Relaxed structures: Pb5CdS6

Films of Pb5CdS6 were cut with (010) or (100) faces. Each has the bulk's composition, and bare surfaces. Indices refer to the conventional cell of the ordered crystal (C2/m). On the cubic axes of the simpler crystal in which Cd and Pb aren't told apart, (010) is of the type {110} and (100) is of the type {111}. The in-plane lattice was held at the bulk's, and all atoms relaxed.

Pb5CdS6 (C2/m), relaxed in LDA (SIESTA):
{"group": "C2/m", "cell": {"a": 7.109, "b": 12.258, "c": 7.118, "beta": 109.52}, "sites": [["Cd", "2d", 0, 0.5, 0.5], ["Pb", "2a", 0, 0, 0], ["Pb", "4g", 0, 0.3322, 0], ["Pb", "4h", 0, 0.1667, 0.5], ["S", "4i", 0.2337, 0.5, 0.2525], ["S", "8j", 0.2339, 0.3437, 0.7347]]}

The (010) surface of Pb5CdS6 (C2/m), 12.3 Å film, relaxed in HSE06 (our DFT code):
24
Lattice="7.2376 0.0083 0 -2.4328 6.8144 0 0 0 23.2738" pbc="T T F"
Pb 0 0 6.31
Pb 2.402 3.411 6.314
S 4.869 1.782 6.476
S -0.065 5.041 6.476
Cd 3.619 0.004 7.71
S 1.329 1.611 8.074
S 3.475 5.212 8.074
Pb -1.216 3.407 8.34
Pb 0 0 10.67
Pb 2.402 3.411 10.665
S 4.812 1.686 10.775
S -0.007 5.137 10.775
S 1.209 1.73 12.499
S 3.596 5.093 12.499
Pb 3.619 0.004 12.608
Pb -1.216 3.407 12.604
Pb 0 0 14.933
S 4.692 1.804 15.2
S 0.113 5.018 15.2
Cd 2.402 3.411 15.564
S 1.152 1.634 16.798
S 3.653 5.189 16.798
Pb 3.619 0.004 16.96
Pb -1.216 3.407 16.964

The (010) surface of Pb5CdS6 (C2/m), 12.3 Å film, relaxed in PBEsol (our DFT code):
24
Lattice="7.155 0.011 0 -2.4025 6.7297 0 0 0 23.2738" pbc="T T F"
Pb 0 0 6.539
Pb 2.376 3.37 6.58
S 4.732 1.659 6.713
S 0.021 5.082 6.713
Cd 3.577 0.005 8.288
S 1.261 1.591 8.365
S 3.491 5.149 8.365
Pb -1.201 3.365 8.454
Pb 0 0 10.73
S 4.716 1.578 10.656
Pb 2.376 3.37 10.653
S 0.036 5.163 10.656
Pb -1.201 3.365 12.544
Pb 3.577 0.005 12.621
S 1.238 1.798 12.618
S 3.515 4.943 12.618
Pb 0 0 14.819
S 4.692 1.784 14.908
S 0.06 4.956 14.908
Cd 2.376 3.37 14.985
S 1.222 1.717 16.561
S 3.53 5.024 16.561
Pb 3.577 0.005 16.694
Pb -1.201 3.365 16.735

The (100) surface of Pb5CdS6 (C2/m), 10.1 Å film, relaxed in HSE06 (our DFT code):
36
Lattice="7.2376 0 0 0 12.4381 0 0 0 22.9094" pbc="T T F"
S 2.249 0 6.241
S 6.027 2.062 6.491
S 6.027 10.377 6.491
Cd 4.68 0 6.785
Pb 1.153 1.883 7.764
Pb 1.153 10.555 7.764
Pb 4.857 3.828 8.092
Pb 4.857 8.61 8.092
Pb 1.07 6.219 8.314
S 0.163 0 9.603
S 3.289 6.219 9.649
S 3.73 2.093 9.785
S 3.73 10.346 9.785
S 7.038 4.354 9.854
S 7.038 8.084 9.854
Pb 2.441 0 11.455
Pb 6.059 1.925 11.455
Pb 2.441 4.085 11.455
Cd 6.059 6.219 11.455
Pb 2.441 8.353 11.455
Pb 6.059 10.513 11.455
S 1.151 2.093 13.124
S 5.081 4.354 13.055
S 5.081 8.084 13.055
S 1.151 10.346 13.124
S 4.719 0 13.306
S 1.592 6.219 13.261
Pb 3.811 6.219 14.595
Pb 0.024 3.828 14.818
Pb 0.024 8.61 14.818
Pb 3.729 1.883 15.146
Pb 3.729 10.555 15.146
Cd 0.201 0 16.124
S 6.092 2.062 16.419
S 6.092 10.377 16.419
S 2.632 0 16.668

The (100) surface of Pb5CdS6 (C2/m), 10.1 Å film, relaxed in PBEsol (our DFT code):
36
Lattice="7.155 0 0 0 12.3072 0 0 0 22.9094" pbc="T T F"
S 2.271 0 6.352
S 5.976 2.03 6.546
S 5.976 10.277 6.546
Cd 4.65 0 7.052
Pb 1.172 1.896 7.843
Pb 1.172 10.411 7.843
Pb 4.821 3.812 8.117
Pb 4.821 8.495 8.117
Pb 1.151 6.154 8.371
S 0.118 0 9.633
S 3.689 2.026 9.767
S 3.366 6.154 9.752
S 3.689 10.282 9.767
S 6.993 4.297 9.88
S 6.993 8.01 9.88
Pb 2.413 0 11.455
Pb 5.99 1.895 11.455
Pb 2.413 4.011 11.455
Cd 5.99 6.154 11.455
Pb 2.413 8.297 11.455
Pb 5.99 10.413 11.455
S 4.988 4.297 13.029
S 4.988 8.01 13.029
S 1.136 2.026 13.143
S 1.136 10.282 13.143
S 1.459 6.154 13.157
S 4.707 0 13.276
Pb 3.674 6.154 14.539
Pb 0.004 3.812 14.792
Pb 0.004 8.495 14.792
Pb 3.654 1.896 15.067
Pb 3.654 10.411 15.067
Cd 0.176 0 15.858
S 6.005 2.03 16.363
S 6.005 10.277 16.363
S 2.554 0 16.557

The (100) surface of Pb5CdS6 (C2/m), 10.1 Å film, relaxed in r2SCAN (our DFT code):
36
Lattice="7.2421 0 0 0 12.4553 0 0 0 22.9094" pbc="T T F"
S 2.276 0 6.304
S 6.02 2.033 6.52
S 6.02 10.422 6.52
Cd 4.666 0 7.057
Pb 1.156 1.906 7.778
Pb 1.156 10.55 7.778
Pb 4.875 3.841 8.076
Pb 4.875 8.614 8.076
Pb 1.128 6.228 8.338
S 0.142 0 9.618
S 3.751 2.055 9.741
S 3.339 6.228 9.733
S 3.751 10.401 9.741
S 7.059 4.362 9.856
S 7.059 8.093 9.856
Pb 2.442 0 11.455
Pb 6.063 1.919 11.455
Pb 2.442 4.064 11.455
Cd 6.063 6.228 11.455
Pb 2.442 8.391 11.455
Pb 6.063 10.536 11.455
S 5.067 4.362 13.054
S 5.067 8.093 13.054
S 1.133 2.055 13.168
S 1.545 6.228 13.177
S 1.133 10.401 13.168
S 4.742 0 13.292
Pb 3.756 6.228 14.571
Pb 0.01 3.841 14.833
Pb 0.01 8.614 14.833
Pb 3.728 1.906 15.131
Pb 3.728 10.55 15.131
Cd 0.219 0 15.852
S 6.107 2.033 16.389
S 6.107 10.422 16.389
S 2.608 0 16.605
